Relaxed structures: HfZrO4

The crystal structure of HfZrO4 was changed from P-4m2 to P21/c or Cmmm. The composition was held, and the atoms and the lattice relaxed within each structure's symmetry.

HfZrO4 (P-4m2), relaxed in SCAN+rVV10 (VASP):
{"group": "P-4m2", "cell": {"a": 3.568, "c": 5.186}, "sites": [["Hf", "1a", 0, 0, 0], ["O", "2g", 0, 0.5, 0.194], ["O", "2g", 0, 0.5, 0.6997], ["Zr", "1c", 0.5, 0.5, 0.5]]}

HfZrO4 (P21/c), relaxed in r2SCAN (VASP):
{"group": "P2_1/c", "cell": {"a": 5.823, "b": 4.843, "c": 5.821, "beta": 112.52}, "sites": [["Hf", "2a", 0, 0, 0], ["O", "4e", 0.1499, 0.697, 0.8442], ["O", "4e", 0.3447, 0.1918, 0.1495], ["Zr", "2d", 0.5, 0, 0.5]]}

HfZrO4 (Cmmm), relaxed in SCAN+rVV10 (VASP):
{"group": "Cmmm", "cell": {"a": 6.815, "b": 6.833, "c": 3.223}, "sites": [["Hf", "2b", 0, 0.5, 0], ["O", "4g", 0.1969, 0, 0], ["O", "4j", 0, 0.3075, 0.5], ["Zr", "2d", 0, 0, 0.5]]}
